Monoclinic In3GaAl2N6 from first principles

The starting structure is that of AlN (P6_3mc), with 1/2 of the Al replaced by In and 1/6 of the Al replaced by Ga in one ordered arrangement.

The geometry is from PBEsol (Quantum ESPRESSO, 50 Ry cutoff) under symmetry constraints. Single-point runs followed with the hybrid HSE06@PBE (GPAW). Values from the machine-learned potential PET-OMat-S follow a separate relaxation.

Computing times, on virtual CPUs of a shared server
Method | k-points | One run
PBEsol (Quantum ESPRESSO) | 8×5×8 | 5 min on 8 CPUs
r2SCAN (VASP) | 8×5×8 | not given
HSE06@PBE (GPAW) | 5×3×5 | not given
PET-OMat-S | n/a | under 1 s on 1 CPU
One run is the wall time to compute the 12-atom cell from scratch, at fixed geometry with those k-points, plus any analysis of its bands, orbitals and charges, which differs between methods.

data_In3GaAl2N6
_symmetry_space_group_name_H-M 'Cm'
_symmetry_Int_Tables_number 8
_cell_length_a 17.249
_cell_length_b 3.32
_cell_length_c 5.458
_cell_angle_alpha 90
_cell_angle_beta 90.02
_cell_angle_gamma 90
loop_
_atom_site_label
_atom_site_fract_x
_atom_site_fract_y
_atom_site_fract_z
N1 0.8859 0 0.9
N2 0.4448 0 0.3562
N3 0.2222 0 0.9032
N4 0.7772 0 0.3468
N5 0.5586 0 0.9019
N6 0.1113 0 0.3467
Al1 0.7766 0 0.0042
Al2 0.1121 0 0.0043
Ga1 0.4445 0 0.0042
In1 0.8881 0 0.5039
In2 0.2222 0 0.5044
In3 0.5565 0 0.5043

Al has 4 N at 1.87 to 1.99 Å; In has 4 N at 2.09 to 2.18 Å; Ga has 4 N at 1.92 to 2.05 Å.

At 0 K, PET-OMat-S finds no imaginary vibration in a supercell of 24 atoms.

Property | PBEsol | HSE06@PBE | PET-OMat-S
Band gap (eV) | 0.74 | 1.85 | n/a
Formation energy (eV/atom) | −0.524 | n/a | −0.453
Volume per atom (Å³) | 13.03 | n/a | 13.47
Bulk modulus (GPa) | n/a | n/a | 144

In PBEsol the gap is direct; the valence edge is mainly N p; the conduction edge is mainly N s and In s.